Relaxed structures: Sr2HgB2O6

Biaxial strain was applied to Sr2HgB2O6 in the (0001) plane. Positive strain is tensile. Indices refer to the conventional cell of the ordered crystal (R-3m). The atoms and the rest of the lattice relaxed, so that the only stress is the imposed one.

Sr2HgB2O6 (R-3m), -1% biaxial strain in the (0001) plane, relaxed in r2SCAN (VASP):
{"group": "R-3m", "cell": {"a": 5.214, "c": 18.235}, "sites": [["B", "6c", 0, 0, 0.4243], ["Hg", "3a", 0, 0, 0], ["O", "18h", 0.0279, 0.514, 0.24], ["Sr", "6c", 0, 0, 0.21]]}

Sr2HgB2O6 (R-3m), -1% biaxial strain in the (0001) plane, relaxed in PBE (Quantum ESPRESSO):
{"group": "R-3m", "cell": {"a": 5.242, "c": 18.575}, "sites": [["B", "6c", 0, 0, 0.4245], ["Hg", "3a", 0, 0, 0], ["O", "18h", 0.0279, 0.514, 0.2398], ["Sr", "6c", 0, 0, 0.2096]]}

Sr2HgB2O6 (R-3m), -2% biaxial strain in the (0001) plane, relaxed in r2SCAN (VASP):
{"group": "R-3m", "cell": {"a": 5.161, "c": 18.399}, "sites": [["B", "6c", 0, 0, 0.4244], ["Hg", "3a", 0, 0, 0], ["O", "18h", 0.0256, 0.5128, 0.2398], ["Sr", "6c", 0, 0, 0.2098]]}

Sr2HgB2O6 (R-3m), -2% biaxial strain in the (0001) plane, relaxed in PBE (Quantum ESPRESSO):
{"group": "R-3m", "cell": {"a": 5.189, "c": 18.732}, "sites": [["B", "6c", 0, 0, 0.4246], ["Hg", "3a", 0, 0, 0], ["O", "18h", 0.0256, 0.5128, 0.2396], ["Sr", "6c", 0, 0, 0.2095]]}

Sr2HgB2O6 (R-3m), -3% biaxial strain in the (0001) plane, relaxed in r2SCAN (VASP):
{"group": "R-3m", "cell": {"a": 5.108, "c": 18.566}, "sites": [["B", "6c", 0, 0, 0.4245], ["Hg", "3a", 0, 0, 0], ["O", "18h", 0.0232, 0.5116, 0.2397], ["Sr", "6c", 0, 0, 0.2096]]}

Sr2HgB2O6 (R-3m), -3% biaxial strain in the (0001) plane, relaxed in PBE (Quantum ESPRESSO):
{"group": "R-3m", "cell": {"a": 5.136, "c": 18.89}, "sites": [["B", "6c", 0, 0, 0.4246], ["Hg", "3a", 0, 0, 0], ["O", "18h", 0.0232, 0.5116, 0.2395], ["Sr", "6c", 0, 0, 0.2094]]}

Sr2HgB2O6 (R-3m), -3% biaxial strain in the (0001) plane, other dimensions held, relaxed in r2SCAN (VASP):
{"group": "R-3m", "cell": {"a": 5.108, "c": 18.073}, "sites": [["B", "6c", 0, 0, 0.4247], ["Hg", "3a", 0, 0, 0], ["O", "18h", 0.0239, 0.5119, 0.2395], ["Sr", "6c", 0, 0, 0.2108]]}

Sr2HgB2O6 (R-3m), -3% biaxial strain in the (0001) plane, other dimensions held, relaxed in PBE (Quantum ESPRESSO):
{"group": "R-3m", "cell": {"a": 5.136, "c": 18.426}, "sites": [["B", "6c", 0, 0, 0.4248], ["Hg", "3a", 0, 0, 0], ["O", "18h", 0.0237, 0.5119, 0.2394], ["Sr", "6c", 0, 0, 0.2103]]}
